Relaxed structures: HgZnSn2Bi4

In HgZnSn2Bi4, every Sn atom was replaced by Si, Ge or Pb. Each began in the structure of HgZnSn2Bi4, and the atoms and the lattice relaxed within its symmetry.

HgZnSn2Bi4 (I-4), relaxed in vdW-DF3-opt2 (Quantum ESPRESSO):
{"group": "I-4", "cell": {"a": 6.642, "c": 13.309}, "sites": [["Bi", "8g", 0.2335, 0.2611, 0.8706], ["Hg", "2a", 0, 0, 0], ["Sn", "2b", 0, 0, 0.5], ["Sn", "2c", 0, 0.5, 0.25], ["Zn", "2d", 0, 0.5, 0.75]]}

HgZnSn2Bi4 (I-4), relaxed in HSE12s (our DFT code):
{"group": "I-4", "cell": {"a": 6.642, "c": 13.237}, "sites": [["Bi", "8g", 0.2377, 0.2588, 0.8714], ["Hg", "2a", 0, 0, 0], ["Sn", "2b", 0, 0, 0.5], ["Sn", "2c", 0, 0.5, 0.25], ["Zn", "2d", 0, 0.5, 0.75]]}

HgZnSi2Bi4 (I-4), relaxed in PBEsol (our DFT code):
{"group": "I-4", "cell": {"a": 6.393, "c": 12.418}, "sites": [["Bi", "8g", 0.2378, 0.2402, 0.3708], ["Hg", "2a", 0, 0, 0], ["Si", "2b", 0, 0, 0.5], ["Si", "2c", 0, 0.5, 0.25], ["Zn", "2d", 0, 0.5, 0.75]]}

HgZnSi2Bi4 (I-4), relaxed in HSE06 (our DFT code):
{"group": "I-4", "cell": {"a": 6.425, "c": 12.449}, "sites": [["Bi", "8g", 0.2343, 0.2414, 0.3713], ["Hg", "2a", 0, 0, 0], ["Si", "2b", 0, 0, 0.5], ["Si", "2c", 0, 0.5, 0.25], ["Zn", "2d", 0, 0.5, 0.75]]}

HgZnSi2Bi4 (I-4), relaxed in HSE12s (our DFT code):
{"group": "I-4", "cell": {"a": 6.423, "c": 12.434}, "sites": [["Bi", "8g", 0.2336, 0.2416, 0.3714], ["Hg", "2a", 0, 0, 0], ["Si", "2b", 0, 0, 0.5], ["Si", "2c", 0, 0.5, 0.25], ["Zn", "2d", 0, 0.5, 0.75]]}

HgZnGe2Bi4 (I-4), relaxed in PBEsol (our DFT code):
{"group": "I-4", "cell": {"a": 6.439, "c": 12.654}, "sites": [["Bi", "8g", 0.2398, 0.7538, 0.629], ["Ge", "2b", 0, 0, 0.5], ["Ge", "2c", 0, 0.5, 0.25], ["Hg", "2a", 0, 0, 0], ["Zn", "2d", 0, 0.5, 0.75]]}

HgZnGe2Bi4 (I-4), relaxed in HSE06 (our DFT code):
{"group": "I-4", "cell": {"a": 6.476, "c": 12.706}, "sites": [["Bi", "8g", 0.2412, 0.7575, 0.6286], ["Ge", "2b", 0, 0, 0.5], ["Ge", "2c", 0, 0.5, 0.25], ["Hg", "2a", 0, 0, 0], ["Zn", "2d", 0, 0.5, 0.75]]}

HgZnGe2Bi4 (I-4), relaxed in HSE12s (our DFT code):
{"group": "I-4", "cell": {"a": 6.475, "c": 12.693}, "sites": [["Bi", "8g", 0.2414, 0.7582, 0.6285], ["Ge", "2b", 0, 0, 0.5], ["Ge", "2c", 0, 0.5, 0.25], ["Hg", "2a", 0, 0, 0], ["Zn", "2d", 0, 0.5, 0.75]]}

HgZnPb2Bi4 (I-4), relaxed in PBEsol (our DFT code):
{"group": "I-4", "cell": {"a": 6.65, "c": 13.477}, "sites": [["Bi", "8g", 0.2221, 0.2609, 0.8707], ["Hg", "2a", 0, 0, 0], ["Pb", "2b", 0, 0, 0.5], ["Pb", "2c", 0, 0.5, 0.25], ["Zn", "2d", 0, 0.5, 0.75]]}

HgZnPb2Bi4 (I-4), relaxed in vdW-DF3-opt2 (Quantum ESPRESSO):
{"group": "I-4", "cell": {"a": 6.702, "c": 13.568}, "sites": [["Bi", "8g", 0.2233, 0.2617, 0.8705], ["Hg", "2a", 0, 0, 0], ["Pb", "2b", 0, 0, 0.5], ["Pb", "2c", 0, 0.5, 0.25], ["Zn", "2d", 0, 0.5, 0.75]]}

HgZnPb2Bi4 (I-4), relaxed in HSE06 (our DFT code):
{"group": "I-4", "cell": {"a": 6.703, "c": 13.524}, "sites": [["Bi", "8g", 0.2267, 0.2596, 0.8712], ["Hg", "2a", 0, 0, 0], ["Pb", "2b", 0, 0, 0.5], ["Pb", "2c", 0, 0.5, 0.25], ["Zn", "2d", 0, 0.5, 0.75]]}

HgZnPb2Bi4 (I-4), relaxed in HSE12s (our DFT code):
{"group": "I-4", "cell": {"a": 6.703, "c": 13.516}, "sites": [["Bi", "8g", 0.2275, 0.2592, 0.8714], ["Hg", "2a", 0, 0, 0], ["Pb", "2b", 0, 0, 0.5], ["Pb", "2c", 0, 0.5, 0.25], ["Zn", "2d", 0, 0.5, 0.75]]}

HgZnPb2Bi4 (I-4), relaxed in LDA (CP2K):
{"group": "I-4", "cell": {"a": 6.556, "c": 13.204}, "sites": [["Bi", "8g", 0.2266, 0.2612, 0.8707], ["Hg", "2a", 0, 0, 0], ["Pb", "2b", 0, 0, 0.5], ["Pb", "2c", 0, 0.5, 0.25], ["Zn", "2d", 0, 0.5, 0.75]]}

HgZnPb2Bi4 (I-4), held on the lattice of HgZnSn2Bi4, relaxed in r2SCAN (our DFT code):
{"group": "I-4", "cell": {"a": 6.636, "c": 13.292}, "sites": [["Bi", "8g", 0.2229, 0.2614, 0.8706], ["Hg", "2a", 0, 0, 0], ["Pb", "2b", 0, 0, 0.5], ["Pb", "2c", 0, 0.5, 0.25], ["Zn", "2d", 0, 0.5, 0.75]]}

HgZnPb2Bi4 (I-4), held on the lattice of HgZnSn2Bi4, relaxed in PBEsol (our DFT code):
{"group": "I-4", "cell": {"a": 6.594, "c": 13.215}, "sites": [["Bi", "8g", 0.2218, 0.2613, 0.8706], ["Hg", "2a", 0, 0, 0], ["Pb", "2b", 0, 0, 0.5], ["Pb", "2c", 0, 0.5, 0.25], ["Zn", "2d", 0, 0.5, 0.75]]}

HgZnPb2Bi4 (I-4), held on the lattice of HgZnSn2Bi4, relaxed in HSE06 (our DFT code):
{"group": "I-4", "cell": {"a": 6.637, "c": 13.272}, "sites": [["Bi", "8g", 0.226, 0.2599, 0.871], ["Hg", "2a", 0, 0, 0], ["Pb", "2b", 0, 0, 0.5], ["Pb", "2c", 0, 0.5, 0.25], ["Zn", "2d", 0, 0.5, 0.75]]}

HgZnPb2Bi4 (I-4), held on the lattice of HgZnSn2Bi4, relaxed in HSE12s (our DFT code):
{"group": "I-4", "cell": {"a": 6.637, "c": 13.258}, "sites": [["Bi", "8g", 0.2268, 0.2596, 0.8712], ["Hg", "2a", 0, 0, 0], ["Pb", "2b", 0, 0, 0.5], ["Pb", "2c", 0, 0.5, 0.25], ["Zn", "2d", 0, 0.5, 0.75]]}
